Relaxed structures: HfV2O7

In HfV2O7, one Hf atom in 4 was replaced by Sc, In or Sb. All runs used one cell of 40 atoms, in which the atoms and the lattice relaxed.

HfV2O7 (Pa-3), relaxed in HISS:
{"group": "Pa-3", "cell": {"a": 8.83}, "sites": [["Hf", "4a", 0, 0, 0], ["O", "4b", 0, 0, 0.5], ["O", "24d", 0.0637, 0.7062, 0.4101], ["V", "8c", 0.114, 0.614, 0.886]]}

Sc substituting for Hf in HfV2O7 (Pa-3), 1 in 4, spin-polarized, relaxed in r2SCAN:
{"group": "R-3", "cell": {"a": 12.552, "c": 15.404}, "sites": [["Hf", "9e", 0, 0.5, 0], ["O", "3b", 0, 0, 0.5], ["O", "9d", 0, 0.5, 0.5], ["O", "18f", 0.0058, 0.6509, 0.0579], ["O", "18f", 0.0152, 0.8722, 0.0777], ["O", "18f", 0.0282, 0.583, 0.8802], ["O", "18f", 0.0577, 0.1454, 0.3497], ["Sc", "3a", 0, 0, 0], ["V", "6c", 0, 0, 0.3856], ["V", "18f", 0.0138, 0.2566, 0.8717]]}

Sc substituting for Hf in HfV2O7 (Pa-3), 1 in 4, spin-polarized, relaxed in PBEsol:
{"group": "R-3", "cell": {"a": 12.562, "c": 15.397}, "sites": [["Hf", "9e", 0, 0.5, 0], ["O", "3b", 0, 0, 0.5], ["O", "9d", 0, 0.5, 0.5], ["O", "18f", 0.0049, 0.6497, 0.0585], ["O", "18f", 0.0133, 0.8712, 0.0769], ["O", "18f", 0.0298, 0.5838, 0.8806], ["O", "18f", 0.0592, 0.1458, 0.3504], ["Sc", "3a", 0, 0, 0], ["V", "6c", 0, 0, 0.3858], ["V", "18f", 0.0143, 0.2568, 0.8717]]}

Sc substituting for Hf in HfV2O7 (Pa-3), 1 in 4, spin-polarized, relaxed in r2SCAN+rVV10:
{"group": "R-3", "cell": {"a": 12.508, "c": 15.361}, "sites": [["Hf", "9e", 0, 0.5, 0], ["O", "3b", 0, 0, 0.5], ["O", "9d", 0, 0.5, 0.5], ["O", "18f", 0.0072, 0.6525, 0.0568], ["O", "18f", 0.0171, 0.8739, 0.0783], ["O", "18f", 0.0264, 0.5816, 0.8797], ["O", "18f", 0.0559, 0.1452, 0.3486], ["Sc", "3a", 0, 0, 0], ["V", "6c", 0, 0, 0.3852], ["V", "18f", 0.0132, 0.2562, 0.8718]]}

Sc substituting for Hf in HfV2O7 (Pa-3), 1 in 4, spin-polarized, relaxed in HSE06:
{"group": "R-3", "cell": {"a": 12.542, "c": 15.387}, "sites": [["Hf", "9e", 0, 0.5, 0], ["O", "3b", 0, 0, 0.5], ["O", "9d", 0, 0.5, 0.5], ["O", "18f", 0.0043, 0.6501, 0.0592], ["O", "18f", 0.0131, 0.8701, 0.0774], ["O", "18f", 0.0305, 0.5848, 0.8802], ["O", "18f", 0.0589, 0.1449, 0.3511], ["Sc", "3a", 0, 0, 0], ["V", "6c", 0, 0, 0.3861], ["V", "18f", 0.0146, 0.257, 0.8715]]}

Sc substituting for Hf in HfV2O7 (Pa-3), 1 in 4, spin-polarized, relaxed in HISS:
{"group": "R-3", "cell": {"a": 12.493, "c": 15.325}, "sites": [["Hf", "9e", 0, 0.5, 0], ["O", "3b", 0, 0, 0.5], ["O", "9d", 0, 0.5, 0.5], ["O", "18f", 0.0042, 0.6503, 0.0593], ["O", "18f", 0.013, 0.8698, 0.0776], ["O", "18f", 0.0305, 0.585, 0.88], ["O", "18f", 0.0589, 0.1446, 0.3512], ["Sc", "3a", 0, 0, 0], ["V", "6c", 0, 0, 0.3861], ["V", "18f", 0.0147, 0.257, 0.8715]]}

In substituting for Hf in HfV2O7 (Pa-3), 1 in 4, spin-polarized, relaxed in r2SCAN:
{"group": "R-3", "cell": {"a": 12.574, "c": 15.459}, "sites": [["Hf", "9e", 0, 0.5, 0], ["In", "3a", 0, 0, 0], ["O", "3b", 0, 0, 0.5], ["O", "9d", 0, 0.5, 0.5], ["O", "18f", 0.0043, 0.6489, 0.0592], ["O", "18f", 0.0183, 0.8721, 0.0797], ["O", "18f", 0.0262, 0.5844, 0.8815], ["O", "18f", 0.0596, 0.1453, 0.3498], ["V", "6c", 0, 0, 0.3858], ["V", "18f", 0.0137, 0.2577, 0.8707]]}

In substituting for Hf in HfV2O7 (Pa-3), 1 in 4, spin-polarized, relaxed in PBEsol:
{"group": "R-3", "cell": {"a": 12.588, "c": 15.466}, "sites": [["Hf", "9e", 0, 0.5, 0], ["In", "3a", 0, 0, 0], ["O", "3b", 0, 0, 0.5], ["O", "9d", 0, 0.5, 0.5], ["O", "18f", 0.0034, 0.6473, 0.0602], ["O", "18f", 0.0168, 0.8709, 0.0792], ["O", "18f", 0.0276, 0.5854, 0.8822], ["O", "18f", 0.0611, 0.1457, 0.3505], ["V", "6c", 0, 0, 0.3861], ["V", "18f", 0.0142, 0.2582, 0.8705]]}

In substituting for Hf in HfV2O7 (Pa-3), 1 in 4, spin-polarized, relaxed in r2SCAN+rVV10:
{"group": "R-3", "cell": {"a": 12.53, "c": 15.412}, "sites": [["Hf", "9e", 0, 0.5, 0], ["In", "3a", 0, 0, 0], ["O", "3b", 0, 0, 0.5], ["O", "9d", 0, 0.5, 0.5], ["O", "18f", 0.0055, 0.6504, 0.058], ["O", "18f", 0.0204, 0.874, 0.0804], ["O", "18f", 0.0242, 0.5829, 0.881], ["O", "18f", 0.0582, 0.1451, 0.3486], ["V", "6c", 0, 0, 0.3854], ["V", "18f", 0.0131, 0.2573, 0.8709]]}

In substituting for Hf in HfV2O7 (Pa-3), 1 in 4, spin-polarized, relaxed in HSE06:
{"group": "R-3", "cell": {"a": 12.563, "c": 15.445}, "sites": [["Hf", "9e", 0, 0.5, 0], ["In", "3a", 0, 0, 0], ["O", "3b", 0, 0, 0.5], ["O", "9d", 0, 0.5, 0.5], ["O", "18f", 0.0032, 0.6481, 0.0605], ["O", "18f", 0.0157, 0.8697, 0.0792], ["O", "18f", 0.0287, 0.5861, 0.8815], ["O", "18f", 0.0603, 0.1448, 0.3512], ["V", "6c", 0, 0, 0.3864], ["V", "18f", 0.0146, 0.2582, 0.8706]]}

In substituting for Hf in HfV2O7 (Pa-3), 1 in 4, spin-polarized, relaxed in HISS:
{"group": "R-3", "cell": {"a": 12.511, "c": 15.37}, "sites": [["Hf", "9e", 0, 0.5, 0], ["In", "3a", 0, 0, 0], ["O", "3b", 0, 0, 0.5], ["O", "9d", 0, 0.5, 0.5], ["O", "18f", 0.0031, 0.6487, 0.0603], ["O", "18f", 0.0152, 0.8695, 0.0792], ["O", "18f", 0.029, 0.5859, 0.881], ["O", "18f", 0.0602, 0.1445, 0.3513], ["V", "6c", 0, 0, 0.3863], ["V", "18f", 0.0146, 0.258, 0.8707]]}

Sb substituting for Hf in HfV2O7 (Pa-3), 1 in 4, spin-polarized, relaxed in r2SCAN:
{"group": "R-3", "cell": {"a": 12.472, "c": 15.317}, "sites": [["Hf", "9e", 0, 0.5, 0], ["O", "3b", 0, 0, 0.5], ["O", "9d", 0, 0.5, 0.5], ["O", "18f", 0.0062, 0.6532, 0.057], ["O", "18f", 0.0209, 0.8817, 0.0755], ["O", "18f", 0.0293, 0.5837, 0.8792], ["O", "18f", 0.0551, 0.1456, 0.3489], ["Sb", "3a", 0, 0, 0], ["V", "6c", 0, 0, 0.3852], ["V", "18f", 0.0132, 0.254, 0.8728]]}

Sb substituting for Hf in HfV2O7 (Pa-3), 1 in 4, spin-polarized, relaxed in PBEsol:
{"group": "R-3", "cell": {"a": 12.518, "c": 15.366}, "sites": [["Hf", "9e", 0, 0.5, 0], ["O", "3b", 0, 0, 0.5], ["O", "9d", 0, 0.5, 0.5], ["O", "18f", 0.0043, 0.6499, 0.059], ["O", "18f", 0.0208, 0.8785, 0.0769], ["O", "18f", 0.0286, 0.5854, 0.8808], ["O", "18f", 0.0586, 0.1459, 0.3497], ["Sb", "3a", 0, 0, 0], ["V", "6c", 0, 0, 0.3857], ["V", "18f", 0.0138, 0.2558, 0.8717]]}

Sb substituting for Hf in HfV2O7 (Pa-3), 1 in 4, spin-polarized, relaxed in r2SCAN+rVV10:
{"group": "R-3", "cell": {"a": 12.425, "c": 15.258}, "sites": [["Hf", "9e", 0, 0.5, 0], ["O", "3b", 0, 0, 0.5], ["O", "9d", 0, 0.5, 0.5], ["O", "18f", 0.0075, 0.6549, 0.0556], ["O", "18f", 0.023, 0.8837, 0.0758], ["O", "18f", 0.0274, 0.582, 0.8785], ["O", "18f", 0.0532, 0.1454, 0.3476], ["Sb", "3a", 0, 0, 0], ["V", "6c", 0, 0, 0.3847], ["V", "18f", 0.0126, 0.2535, 0.8731]]}
